Computed properties of LiMgPdHg (F-43m)

The starting structure is that of LiMg2Pt (Fm-3m), with Pt replaced by Pd and half of the Mg replaced by Hg in one ordered arrangement.

PBE: plane-wave DFT (Quantum ESPRESSO), gave the structure
PET-OMat-S: machine-learned potential, relaxed for itself

Computing times, on virtual CPUs of a shared server
Method | k-points | One run
PBE (Quantum ESPRESSO) | 10×10×10 | 1.8 min on 2 CPUs
PET-OMat-S | n/a | under 1 s on 1 CPU
One run is the wall time to compute the 4-atom cell from scratch, at fixed geometry with those k-points, plus any analysis of its bands, orbitals and charges, which differs between methods.

The density of states is a broadened average over interpolated bands, and can be 20% or more from the value at the Fermi level itself. The Fermi velocity is from interpolated bands, which at times puts it 10 to 20% too low.

data_LiMgPdHg
_symmetry_space_group_name_H-M 'F-43m'
_symmetry_Int_Tables_number 216
_cell_length_a 6.515
_cell_length_b 6.515
_cell_length_c 6.515
_cell_angle_alpha 90
_cell_angle_beta 90
_cell_angle_gamma 90
loop_
_atom_site_label
_atom_site_fract_x
_atom_site_fract_y
_atom_site_fract_z
Li1 0 0 0
Mg1 0.25 0.25 0.25
Pd1 0 0 0.5
Hg1 0.25 0.25 0.75

Property | PBE | PET-OMat-S
Formation energy (eV/atom) | −0.451 | −0.454
Volume per atom (Å³) | 17.28 | 17.40
Bulk modulus (GPa) | n/a | 70
Density of states at E_F (states/eV per atom) | 0.36 | n/a
Shear modulus (GPa) | n/a | 14
Highest phonon at Γ (cm⁻¹) | n/a | 322
Mean Fermi velocity (10⁵ m/s) | 9.4 | n/a

It has no band gap in PBE.

At 0 K, PBE in the program GPAW finds no imaginary vibration at the zone centre.